Relaxed structures: Hf3Sb

Films of Hf3Sb with (0001) faces were cut to different thicknesses. Each has the bulk's composition, and bare surfaces. The in-plane lattice was held at the bulk's, and all atoms relaxed.

The (0001) surface of Hf3Sb (P63/mmc), 5.2 Å film, relaxed in PBE (VASP):
8
Lattice="6.2216 0 0 -3.1108 5.388 0 0 0 15.577" pbc="T T F"
Sb 0 3.592 6.233
Hf 1.563 0.902 6.622
Hf 4.659 0.902 6.622
Hf 3.111 3.583 6.622
Hf 0 1.805 8.955
Hf -1.548 4.486 8.955
Hf 1.548 4.486 8.955
Sb 3.111 1.796 9.344
